Computed properties of Nb2Ru6B (Fm-3m)

The starting structure is a calculated one from the Open Quantum Materials Database.

How was it computed?
The geometry is from r2SCAN (our DFT code, 500 eV cutoff) under symmetry constraints. Values from the hybrid HSE06 (our DFT code) follow a separate relaxation.

Computing times, on virtual CPUs of a shared AMD EPYC server
Method | k-points | One run
r2SCAN (our DFT code) | 7×7×7 | 20 s on 1 CPU
SCAN+rVV10 (VASP) | 7×7×7 | not given
r2SCAN+SOC (our DFT code) | 7×7×7 | 88 s on 2 CPUs
HSE12 (our DFT code) | 7×7×7 | 35 s on 8 CPUs
HSE06 (our DFT code) | 7×7×7 | 42 s on 8 CPUs
One run is the wall time to compute the 9-atom cell from scratch, at fixed geometry with those k-points, plus any analysis of its bands, orbitals and charges, which differs between methods.

The resistivity is only the part that phonons cause in a perfect, ordered crystal, by the Boltzmann equation with harmonic phonons and no thermal expansion. In tests, half of 74 compounds measured 1.1 to 2 times r2SCAN's value, or 1.2 to 2.1 times PBEsol's, in part from their defects. A quarter measured more, carbides often several times as much, and a few about a third less than was computed. HSE06 tends to make a metal's bands too wide and its moments too large, so a GGA is often nearer to measurement.

Where are the atoms?
The crystal is cubic (Fm-3m). Its primitive cell in JSON:
{"lattice_angstrom": [[0.0, 3.9509, 3.9509], [3.9509, 0.0, 3.9509], [3.9509, 3.9509, 0.0]], "species": ["B", "Nb", "Nb", "Ru", "Ru", "Ru", "Ru", "Ru", "Ru"], "fractional": [[0.0, 0.0, 0.0], [0.25, 0.25, 0.25], [0.75, 0.75, 0.75], [0.7398, 0.2602, 0.2602], [0.2602, 0.7398, 0.7398], [0.2602, 0.7398, 0.2602], [0.7398, 0.2602, 0.7398], [0.2602, 0.2602, 0.7398], [0.7398, 0.7398, 0.2602]]}

What does the calculation predict?
Property | r2SCAN | HSE06
Formation energy (eV/atom) | −0.327 | −0.441
Volume per atom (Å³) | 13.70 | 13.47
Resistivity from phonons at 300 K (mean over directions), in μΩ cm | 18.5 | n/a
Bulk modulus (GPa) | n/a | 309

It has no band gap in r2SCAN, and the states at the Fermi level are mainly Ru d. It has none in HSE12 or HSE06 either.

What is known of its stability?
At 0 K, r2SCAN finds no imaginary vibration in a supercell of 72 atoms.